Relaxed structures: Ba2SiO4

In Ba2SiO4, a fraction x of the Si atoms was replaced by Ge. Every composition used one cell of 14 atoms with 2 of these sites, and the atoms and the lattice relaxed.

Ba2SiO4 (P21/m), relaxed in PBEsol (VASP):
{"group": "P2_1/m", "cell": {"a": 5.768, "b": 5.688, "c": 7.663, "beta": 105.31}, "sites": [["Ba", "2e", 0.2108, 0.75, 0.0239], ["Ba", "2e", 0.2747, 0.75, 0.5456], ["O", "2e", 0.3403, 0.25, 0.002], ["O", "2e", 0.4306, 0.25, 0.6686], ["O", "4f", 0.0461, 0.0192, 0.7272], ["Si", "2e", 0.223, 0.25, 0.7812]]}

Ba2SiO4 (P21/m), relaxed in LDA (SIESTA):
{"group": "P2_1/m", "cell": {"a": 5.635, "b": 5.664, "c": 7.498, "beta": 108.54}, "sites": [["Ba", "2e", 0.1974, 0.75, 0.0233], ["Ba", "2e", 0.3054, 0.75, 0.5689], ["O", "2e", 0.3451, 0.25, 0.0111], ["O", "2e", 0.4218, 0.25, 0.6672], ["O", "4f", 0.0314, 0.0189, 0.7224], ["Si", "2e", 0.2149, 0.25, 0.7798]]}

Ba4SiGeO8 (Pm), relaxed in PBEsol (VASP):
{"group": "Pm", "cell": {"a": 5.797, "b": 5.87, "c": 7.505, "beta": 109.12}, "sites": [["Ba", "1a", 0.7043, 0, 0.437], ["Ba", "1a", 0.8066, 0, 0.9748], ["Ba", "1b", 0.1893, 0.5, 0.02], ["Ba", "1b", 0.3001, 0.5, 0.5711], ["Ge", "1b", 0.7682, 0.5, 0.2132], ["O", "1a", 0.3653, 0, 0.0181], ["O", "1a", 0.4272, 0, 0.6703], ["O", "1b", 0.5562, 0.5, 0.3379], ["O", "1b", 0.6296, 0.5, 0.9632], ["O", "2c", 0.0469, 0.2236, 0.7291], ["O", "2c", 0.9649, 0.262, 0.2748], ["Si", "1a", 0.2296, 0, 0.7866]]}

Ba4SiGeO8 (Pm), relaxed in r2SCAN (VASP):
{"group": "Pm", "cell": {"a": 5.826, "b": 5.915, "c": 7.592, "beta": 109.03}, "sites": [["Ba", "1a", 0.7022, 0, 0.437], ["Ba", "1a", 0.8061, 0, 0.9758], ["Ba", "1b", 0.1897, 0.5, 0.0189], ["Ba", "1b", 0.3015, 0.5, 0.571], ["Ge", "1b", 0.7708, 0.5, 0.2145], ["O", "1a", 0.3596, 0, 0.0131], ["O", "1a", 0.4251, 0, 0.6728], ["O", "1b", 0.5581, 0.5, 0.3357], ["O", "1b", 0.6352, 0.5, 0.9679], ["O", "2c", 0.0477, 0.2214, 0.7286], ["O", "2c", 0.9645, 0.2636, 0.2754], ["Si", "1a", 0.2273, 0, 0.7853]]}

Ba4SiGeO8 (Pm), relaxed in LDA (SIESTA):
{"group": "Pm", "cell": {"a": 5.707, "b": 5.756, "c": 7.479, "beta": 109.74}, "sites": [["Ba", "1a", 0.6906, 0, 0.4299], ["Ba", "1a", 0.8075, 0, 0.9731], ["Ba", "1b", 0.1884, 0.5, 0.0211], ["Ba", "1b", 0.31, 0.5, 0.5779], ["Ge", "1b", 0.7777, 0.5, 0.2176], ["O", "1a", 0.358, 0, 0.0163], ["O", "1a", 0.4202, 0, 0.6678], ["O", "1b", 0.5612, 0.5, 0.3414], ["O", "1b", 0.6385, 0.5, 0.9632], ["O", "2c", 0.0354, 0.227, 0.7252], ["O", "2c", 0.9783, 0.2567, 0.2793], ["Si", "1a", 0.2205, 0, 0.7827]]}

Ba2GeO4 (P21/m), relaxed in PBEsol (VASP):
{"group": "P2_1/m", "cell": {"a": 5.879, "b": 5.993, "c": 7.452, "beta": 110.03}, "sites": [["Ba", "2e", 0.1836, 0.75, 0.023], ["Ba", "2e", 0.3007, 0.75, 0.5712], ["Ge", "2e", 0.2395, 0.25, 0.7905], ["O", "2e", 0.388, 0.25, 0.043], ["O", "2e", 0.4433, 0.25, 0.6619], ["O", "4f", 0.041, 0.0178, 0.7298]]}

Ba2GeO4 (P21/m), relaxed in r2SCAN (VASP):
{"group": "P2_1/m", "cell": {"a": 5.902, "b": 6.032, "c": 7.545, "beta": 110.03}, "sites": [["Ba", "2e", 0.1837, 0.75, 0.0215], ["Ba", "2e", 0.3036, 0.75, 0.5717], ["Ge", "2e", 0.236, 0.25, 0.7888], ["O", "2e", 0.381, 0.25, 0.038], ["O", "2e", 0.441, 0.25, 0.6643], ["O", "4f", 0.0404, 0.0189, 0.7288]]}

Ba2GeO4 (P21/m), relaxed in LDA (SIESTA):
{"group": "P2_1/m", "cell": {"a": 5.797, "b": 5.84, "c": 7.465, "beta": 110.33}, "sites": [["Ba", "2e", 0.1861, 0.75, 0.0254], ["Ba", "2e", 0.3099, 0.75, 0.5756], ["Ge", "2e", 0.2284, 0.25, 0.7849], ["O", "2e", 0.3755, 0.25, 0.0401], ["O", "2e", 0.4372, 0.25, 0.6581], ["O", "4f", 0.0266, 0.0113, 0.7244]]}
